Relaxed structures: ScBiS2

One point defect at a time was put into ScBiS2: S vacancy (site 2 of 4); S vacancy (site 4 of 4); H interstitial. The perfect cell has 32 atoms. Its lattice was held, and the atoms relaxed.

ScBiS2 (P1), relaxed in r2SCAN:
32
Lattice="7.7794 6.4153 0.0418 0.9876 -5.9197 -8.1522 -7.8806 6.4287 -0.0164" pbc="T T T"
Bi -1.047 -1.781 -8.116
Bi 2.868 -1.784 -8.102
Bi -2.964 0.504 -8.125
Bi 0.951 0.501 -8.11
Bi 4.866 0.498 -8.096
Bi -1.098 4.641 -8.104
Bi 2.817 4.638 -8.089
Bi 0.901 6.923 -8.097
S -0.995 -2.238 -5.492
S -3.008 0.884 -5.483
S 0.907 0.881 -5.468
S 4.822 0.878 -5.454
S -4.961 4.187 -5.494
S -1.046 4.184 -5.479
S 2.869 4.18 -5.465
S 0.857 7.303 -5.456
Sc -3.024 3.075 -4.091
Sc 0.891 3.071 -4.076
Sc 4.806 3.068 -4.061
Sc 0.841 9.493 -4.063
Sc -1.045 -0.093 -4.027
Sc 2.87 -0.096 -4.013
Sc -1.096 6.329 -4.014
Sc 2.819 6.326 -4
S -1.061 2.075 -2.765
S 2.854 2.072 -2.751
S -1.112 8.497 -2.753
S 0.93 -1.175 -2.681
S -3.035 5.25 -2.682
S 0.88 5.247 -2.668
S 4.795 5.243 -2.653
S 2.803 8.494 -2.738

ScBiS2 (P1), relaxed in HSE06:
32
Lattice="7.7733 6.4261 0.0322 0.9933 -5.9254 -8.1249 -7.8724 6.4371 -0.0114" pbc="T T T"
Bi -1.042 -1.771 -8.087
Bi 2.869 -1.773 -8.077
Bi -2.956 0.493 -8.092
Bi 0.955 0.49 -8.081
Bi 4.867 0.487 -8.07
Bi -1.092 4.661 -8.077
Bi 2.82 4.658 -8.066
Bi 0.906 6.921 -8.07
S -0.991 -2.234 -5.472
S -3.003 0.882 -5.462
S 0.909 0.88 -5.451
S -4.952 4.2 -5.473
S -1.04 4.198 -5.462
S 2.871 4.195 -5.451
S 4.82 0.877 -5.44
S 0.859 7.311 -5.44
Sc -3.015 3.082 -4.079
Sc 0.896 3.079 -4.068
Sc 4.808 3.076 -4.057
Sc 0.847 9.511 -4.058
Sc -1.04 -0.091 -4.012
Sc 2.871 -0.094 -4.001
Sc -1.09 6.341 -4.002
Sc 2.821 6.338 -3.991
S -1.054 2.082 -2.764
S 2.858 2.079 -2.753
S -1.103 8.513 -2.753
S 0.935 -1.177 -2.671
S -3.026 5.257 -2.671
S 0.886 5.254 -2.66
S 2.808 8.51 -2.743
S 4.797 5.252 -2.649

A neutral S vacancy (site 2 of 4) in ScBiS2 (P1), 32-atom cell, relaxed in r2SCAN (doubtful: a reported test of magnetic order or of stability may not show what is said of it):
31
Lattice="7.7794 6.4153 0.0418 0.9876 -5.9197 -8.1522 -7.8806 6.4287 -0.0164" pbc="T T T"
Bi -1.107 4.157 -8.025
Bi 0.802 1.159 -7.863
S -3.026 0.931 -5.474
S 4.971 0.913 -5.461
S 0.905 7.35 -5.45
S 2.875 4.041 -5.387
S -0.994 4.113 -5.387
S -4.971 4.189 -5.384
S -0.927 -2.2 -5.311
S 0.951 0.82 -5.239
Sc 3.13 -0.079 -4.147
Sc 2.782 6.291 -4.111
Sc -0.93 6.361 -4.053
Sc 0.858 9.394 -4.067
Sc -1.22 -0.055 -4.042
Sc -2.987 3.026 -4.004
Sc 4.953 3.104 -4.043
Sc 0.889 3.023 -3.931
S 2.956 1.967 -2.654
S -2.938 5.256 -2.703
S 2.823 8.454 -2.655
S -1.063 2.017 -2.624
S 0.948 5.22 -2.639
S 4.715 5.232 -2.635
S -1.044 8.431 -2.625
Bi -7.222 5.332 -1.055
Bi -2.96 5.27 -0.083
Bi 4.154 6.211 -0.054
Bi -4.921 7.593 -0.082
Bi 1.559 4.559 0.015
Bi 2.24 9.467 0.021

A neutral S vacancy (site 2 of 4) in ScBiS2 (P1), 32-atom cell, relaxed in PBEsol (doubtful: a reported test of magnetic order or of stability may not show what is said of it):
31
Lattice="7.6629 6.3057 0.0129 1.002 -5.8181 -8.0295 -7.7585 6.3139 0.0159" pbc="T T T"
Bi 2.513 -1.289 -8.006
Bi -1.928 -0.578 -7.99
Bi -1.139 4.115 -7.973
Bi 0.75 1.263 -7.834
S -2.93 0.883 -5.385
S 4.89 0.863 -5.375
S 0.914 7.201 -5.399
S -0.889 -2.209 -5.266
S 2.851 3.943 -5.336
S -0.966 4.01 -5.323
S -4.847 4.068 -5.287
S 0.964 0.772 -5.198
Sc 2.775 6.156 -4.069
Sc -1.124 -0.098 -3.95
Sc 3.062 -0.122 -4.034
Sc 4.893 3.035 -3.998
Sc -0.892 6.208 -3.987
Sc 0.89 9.221 -4
Sc 0.89 2.935 -3.89
Sc -2.887 2.961 -3.91
S 2.938 1.959 -2.617
S 0.969 5.111 -2.606
S 4.683 5.117 -2.584
S -2.857 5.153 -2.593
S 2.827 8.271 -2.6
S -0.999 1.953 -2.527
S -0.978 8.263 -2.534
Bi -7.141 5.306 -1.084
Bi 4.046 6.233 -0.046
Bi -4.902 7.551 -0.032
Bi 2.203 9.328 -0.02

A neutral S vacancy (site 2 of 4) in ScBiS2 (P1), 32-atom cell, relaxed in HSE06 (doubtful: a reported test of magnetic order or of stability may not show what is said of it):
31
Lattice="7.7733 6.4261 0.0322 0.9933 -5.9254 -8.1249 -7.8724 6.4371 -0.0114" pbc="T T T"
Bi 3.252 3.554 -8.083
Bi -1.115 4.2 -8.006
Bi 0.79 1.23 -7.862
S -3.022 0.925 -5.462
S 4.981 0.916 -5.45
S 2.889 4.038 -5.358
S -0.99 4.122 -5.378
S -4.965 4.189 -5.354
S 0.92 7.361 -5.417
S -0.909 -2.216 -5.266
S 0.959 0.814 -5.24
Sc 3.142 -0.09 -4.151
Sc 2.795 6.298 -4.097
Sc -1.21 -0.058 -4.037
Sc -2.985 3.026 -3.996
Sc 4.966 3.104 -4.024
Sc -0.919 6.366 -4.042
Sc 0.873 9.401 -4.025
Sc 0.896 3.011 -3.94
S 2.955 1.953 -2.657
S -2.922 5.259 -2.699
S -1.05 2.011 -2.636
S 0.963 5.208 -2.642
S 4.728 5.236 -2.627
S -1.033 8.421 -2.608
S 2.842 8.456 -2.64
Bi -7.223 5.301 -1.02
Bi -2.998 5.338 -0.082
Bi 4.141 6.241 -0.064
Bi -4.971 7.614 -0.101
Bi 1.534 4.63 -0.009

A neutral S vacancy (site 4 of 4) in ScBiS2 (P1), 32-atom cell, relaxed in r2SCAN (doubtful: a reported test of magnetic order or of stability may not show what is said of it):
31
Lattice="7.7794 6.4153 0.0418 0.9876 -5.9197 -8.1522 -7.8806 6.4287 -0.0164" pbc="T T T"
Bi -6.587 0.329 -8.134
Bi 4.812 0.489 -8.041
Bi 0.612 1.503 -7.982
S -1.019 -2.353 -5.533
S 2.976 3.775 -5.499
S -0.827 4.066 -5.502
S 1.023 0.726 -5.384
S 4.931 0.7 -5.377
S -2.944 0.829 -5.41
S 1.066 7.203 -5.384
S -4.85 3.862 -5.248
Sc -7.078 3.107 -4.298
Sc 2.997 5.88 -4.277
Sc -2.643 3.049 -4.2
Sc 5 2.897 -4.054
Sc 2.982 -0.379 -3.983
Sc -1.006 -0.231 -4.028
Sc 0.966 2.839 -3.977
Sc -0.917 6.21 -4.044
S 0.99 -1.347 -2.654
S -0.987 1.929 -2.669
S 2.996 1.863 -2.679
S -2.865 5.109 -2.656
S 1.09 5.13 -2.733
S 4.812 5.094 -2.674
S -0.918 8.32 -2.685
Bi 1.225 4.825 -0.08
Bi -2.29 10.398 -0.077
Bi -3.086 5.524 -0.007
Bi -4.745 8.069 -0.042
Bi 1.819 10.131 -0.009

A neutral S vacancy (site 4 of 4) in ScBiS2 (P1), 32-atom cell, relaxed in PBEsol (doubtful: a reported test of magnetic order or of stability may not show what is said of it):
31
Lattice="7.6629 6.3057 0.0129 1.002 -5.8181 -8.0295 -7.7585 6.3139 0.0159" pbc="T T T"
Bi -2.015 -0.426 -7.955
Bi 4.8 0.482 -7.988
Bi -3.69 2.113 -7.976
Bi 0.642 1.498 -7.896
S -1.023 -2.297 -5.478
S 2.934 3.691 -5.423
S -0.784 3.988 -5.411
S 1.012 0.718 -5.314
S 4.878 0.706 -5.336
S -2.897 0.818 -5.33
S 1.037 7.079 -5.342
S -4.759 3.813 -5.226
Sc -6.956 3.053 -4.237
Sc 2.939 5.79 -4.216
Sc -2.59 3.007 -4.106
Sc 2.963 -0.343 -3.955
Sc -0.977 -0.216 -3.954
Sc 4.921 2.86 -3.988
Sc -0.888 6.107 -3.963
Sc 0.973 2.796 -3.892
S 1.089 5.059 -2.656
S 1.009 -1.326 -2.623
S 2.974 1.84 -2.619
S -0.957 1.896 -2.565
S -2.81 5.024 -2.583
S 4.741 5.042 -2.621
S -0.875 8.208 -2.611
Bi -2.223 10.123 -0.08
Bi 1.246 4.664 -0.012
Bi -7.476 6.112 -0.029
Bi 1.831 9.903 -0.05

A neutral S vacancy (site 4 of 4) in ScBiS2 (P1), 32-atom cell, relaxed in HSE06 (doubtful: a reported test of magnetic order or of stability may not show what is said of it):
31
Lattice="7.7733 6.4261 0.0322 0.9933 -5.9254 -8.1249 -7.8724 6.4371 -0.0114" pbc="T T T"
Bi 4.811 0.326 -8.051
Bi -3.538 1.993 -8.107
Bi -6.442 0.523 -8.044
Bi 0.744 1.079 -7.921
S -1.082 -2.272 -5.496
S 2.929 3.814 -5.471
S -0.777 4.129 -5.51
S 4.906 0.72 -5.393
S -2.991 0.863 -5.377
S 0.98 0.764 -5.314
S -4.901 3.97 -5.309
S 1.081 7.301 -5.329
Sc -2.652 3.111 -4.297
Sc -7.122 3.194 -4.287
Sc 2.955 5.913 -4.248
Sc 2.963 -0.317 -3.968
Sc -1.058 -0.178 -3.968
Sc 4.954 2.918 -4.045
Sc -0.916 6.276 -4.041
Sc 0.962 2.906 -3.934
S 2.992 1.891 -2.654
S -1.043 2.018 -2.701
S -2.872 5.128 -2.722
S 4.765 5.128 -2.66
S 1.065 5.182 -2.684
S -0.946 8.391 -2.725
S 0.974 -1.305 -2.625
Bi -3.055 5.284 -0.089
Bi -2.031 10.479 -0.089
Bi 1.369 4.436 -0.031
Bi 1.633 10.165 -0.013

A neutral H interstitial in ScBiS2 (P1), 32-atom cell, relaxed in r2SCAN (doubtful: a reported test of magnetic order or of stability may not show what is said of it):
33
Lattice="7.7794 6.4153 0.0418 0.9876 -5.9197 -8.1522 -7.8806 6.4287 -0.0164" pbc="T T T"
Bi -1.297 -1.573 -8.052
Bi 5.715 -0.734 -8.101
Bi 3.07 -2.28 -7.968
Bi -3.017 0.884 -8.025
Bi 2.116 5.141 -8
H 8.585 1.535 -6.671
S -1.162 -1.95 -5.395
S -3.098 1.191 -5.371
S 0.801 1.185 -5.392
S 4.626 1.226 -5.394
S -1.242 4.443 -5.449
S 2.667 4.428 -5.386
S 0.709 7.656 -5.377
S 2.805 -1.982 -5.331
Sc 2.73 0.249 -3.954
Sc 0.714 3.344 -4
Sc 4.611 3.337 -4.037
Sc -3.057 3.383 -3.987
Sc -7.091 3.503 -4.034
Sc 2.764 6.533 -3.999
Sc -1.403 6.578 -4.049
Sc -1.095 0.233 -3.946
S 0.682 5.654 -2.743
S -1.265 8.788 -2.684
S 2.662 8.753 -2.717
S 0.818 -0.89 -2.576
S -1.179 2.353 -2.612
S 2.691 2.422 -2.613
S -3.192 5.545 -2.595
S 4.648 5.524 -2.612
Bi 0.412 6.232 -0.094
Bi 2.843 8.595 -0.108
Bi -1.507 9.05 -0.015

A neutral H interstitial in ScBiS2 (P1), 32-atom cell, relaxed in PBEsol (doubtful: a reported test of magnetic order or of stability may not show what is said of it):
33
Lattice="7.6629 6.3057 0.0129 1.002 -5.8181 -8.0295 -7.7585 6.3139 0.0159" pbc="T T T"
Bi -1.266 -1.553 -7.986
Bi 5.641 -0.663 -7.953
Bi -0.467 3.068 -7.977
Bi 3.057 -2.288 -7.909
Bi -2.981 0.922 -7.941
Bi 2.127 5.05 -7.889
H 0.844 -4.772 -6.675
S 4.552 1.193 -5.369
S -1.211 4.339 -5.371
S 2.769 -1.961 -5.27
S -1.127 -1.921 -5.33
S -3.036 1.175 -5.29
S 0.792 1.17 -5.328
S 2.643 4.326 -5.306
S 0.726 7.499 -5.33
Sc 4.582 3.288 -3.995
Sc -1.346 6.469 -4.002
Sc -1.076 0.226 -3.876
Sc 2.695 0.228 -3.905
Sc -3.014 3.314 -3.895
Sc 0.716 3.298 -3.916
Sc -6.965 3.421 -3.942
Sc 2.743 6.425 -3.948
S 0.69 5.571 -2.693
S 2.638 8.599 -2.65
S 2.684 2.382 -2.553
S 4.609 5.431 -2.578
S -1.22 8.623 -2.621
S 0.818 -0.865 -2.524
S -1.142 2.32 -2.514
S -3.119 5.467 -2.533
Bi 0.379 6.15 -0.044
Bi 2.843 8.379 -0.036
